Relaxed structures: Cu2HgI4

Biaxial strain was applied to Cu2HgI4 in the (100) plane. Positive strain is tensile. The atoms and the rest of the lattice relaxed, so that the only stress is the imposed one.

Cu2HgI4 (I-42m), relaxed in LDA (SIESTA):
{"group": "I-42m", "cell": {"a": 5.9, "c": 11.739}, "sites": [["Cu", "4d", 0, 0.5, 0.25], ["Hg", "2b", 0, 0, 0.5], ["I", "8i", 0.2197, 0.2197, 0.8729]]}

Cu2HgI4 (I-42m), -2.4% biaxial strain in the (100) plane, relaxed in r2SCAN (VASP):
{"group": "I222", "cell": {"a": 5.94, "b": 6.255, "c": 12.316}, "sites": [["Cu", "4j", 0, 0.5, 0.2511], ["Hg", "2c", 0, 0, 0.5], ["I", "8k", 0.2274, 0.2316, 0.1318]]}

Cu2HgI4 (I-42m), -2.4% biaxial strain in the (100) plane, relaxed in PBEsol (VASP):
{"group": "I222", "cell": {"a": 5.841, "b": 6.147, "c": 12.119}, "sites": [["Cu", "4j", 0, 0.5, 0.2513], ["Hg", "2c", 0, 0, 0.5], ["I", "8k", 0.2227, 0.2274, 0.1308]]}

Cu2HgI4 (I-42m), -2.4% biaxial strain in the (100) plane, relaxed in LDA (SIESTA):
{"group": "I222", "cell": {"a": 5.758, "b": 6.095, "c": 11.455}, "sites": [["Cu", "4j", 0, 0.5, 0.2502], ["Hg", "2c", 0, 0, 0.5], ["I", "8k", 0.216, 0.2202, 0.1262]]}

Cu2HgI4 (I-42m), -1.2% biaxial strain in the (100) plane, relaxed in r2SCAN (VASP):
{"group": "I222", "cell": {"a": 6.013, "b": 6.171, "c": 12.467}, "sites": [["Cu", "4j", 0, 0.5, 0.2508], ["Hg", "2c", 0, 0, 0.5], ["I", "8k", 0.2296, 0.2319, 0.1325]]}

Cu2HgI4 (I-42m), -1.2% biaxial strain in the (100) plane, relaxed in PBEsol (VASP):
{"group": "I222", "cell": {"a": 5.913, "b": 6.067, "c": 12.268}, "sites": [["Cu", "4j", 0, 0.5, 0.2508], ["Hg", "2c", 0, 0, 0.5], ["I", "8k", 0.2252, 0.2278, 0.1316]]}

Cu2HgI4 (I-42m), -1.2% biaxial strain in the (100) plane, relaxed in LDA (SIESTA):
{"group": "I222", "cell": {"a": 5.829, "b": 5.998, "c": 11.596}, "sites": [["Cu", "4j", 0, 0.5, 0.2502], ["Hg", "2c", 0, 0, 0.5], ["I", "8k", 0.2178, 0.2201, 0.1266]]}

Cu2HgI4 (I-42m), +1.2% biaxial strain in the (100) plane, relaxed in r2SCAN (VASP):
{"group": "I222", "cell": {"a": 6.0, "b": 6.159, "c": 12.77}, "sites": [["Cu", "4j", 0, 0.5, 0.251], ["Hg", "2c", 0, 0, 0.5], ["I", "8k", 0.2322, 0.2347, 0.8662]]}

Cu2HgI4 (I-42m), +1.2% biaxial strain in the (100) plane, relaxed in PBEsol (VASP):
{"group": "I222", "cell": {"a": 5.901, "b": 6.057, "c": 12.566}, "sites": [["Cu", "4j", 0, 0.5, 0.2508], ["Hg", "2c", 0, 0, 0.5], ["I", "8k", 0.2281, 0.2306, 0.8669]]}

Cu2HgI4 (I-42m), +1.2% biaxial strain in the (100) plane, relaxed in LDA (SIESTA):
{"group": "I222", "cell": {"a": 5.8, "b": 5.97, "c": 11.877}, "sites": [["Cu", "4j", 0, 0.5, 0.2507], ["Hg", "2c", 0, 0, 0.5], ["I", "8k", 0.219, 0.2219, 0.8725]]}

Cu2HgI4 (I-42m), +2.4% biaxial strain in the (100) plane, relaxed in r2SCAN (VASP):
{"group": "I222", "cell": {"a": 5.913, "b": 6.232, "c": 12.922}, "sites": [["Cu", "4j", 0, 0.5, 0.2513], ["Hg", "2c", 0, 0, 0.5], ["I", "8k", 0.2326, 0.2369, 0.8655]]}

Cu2HgI4 (I-42m), +2.4% biaxial strain in the (100) plane, relaxed in PBEsol (VASP):
{"group": "I222", "cell": {"a": 5.817, "b": 6.129, "c": 12.715}, "sites": [["Cu", "4j", 0, 0.5, 0.2515], ["Hg", "2c", 0, 0, 0.5], ["I", "8k", 0.2283, 0.2332, 0.8661]]}

Cu2HgI4 (I-42m), +2.4% biaxial strain in the (100) plane, relaxed in LDA (SIESTA):
{"group": "I222", "cell": {"a": 5.695, "b": 6.041, "c": 12.018}, "sites": [["Cu", "4j", 0, 0.5, 0.2515], ["Hg", "2c", 0, 0, 0.5], ["I", "8k", 0.2181, 0.2242, 0.872]]}

Cu2HgI4 (I-42m), +2.4% biaxial strain in the (100) plane, other dimensions held, relaxed in r2SCAN (VASP):
{"group": "I222", "cell": {"a": 6.086, "b": 6.232, "c": 12.922}, "sites": [["Cu", "4j", 0, 0.5, 0.2506], ["Hg", "2c", 0, 0, 0.5], ["I", "8k", 0.2376, 0.2394, 0.8641]]}

Cu2HgI4 (I-42m), +2.4% biaxial strain in the (100) plane, other dimensions held, relaxed in PBEsol (VASP):
{"group": "I222", "cell": {"a": 5.985, "b": 6.129, "c": 12.715}, "sites": [["Cu", "4j", 0, 0.5, 0.2507], ["Hg", "2c", 0, 0, 0.5], ["I", "8k", 0.2338, 0.2358, 0.8646]]}

Cu2HgI4 (I-42m), +2.4% biaxial strain in the (100) plane, other dimensions held, relaxed in LDA (SIESTA):
{"group": "I222", "cell": {"a": 5.899, "b": 6.041, "c": 12.018}, "sites": [["Cu", "4j", 0, 0.5, 0.2507], ["Hg", "2c", 0, 0, 0.5], ["I", "8k", 0.2241, 0.2266, 0.8705]]}
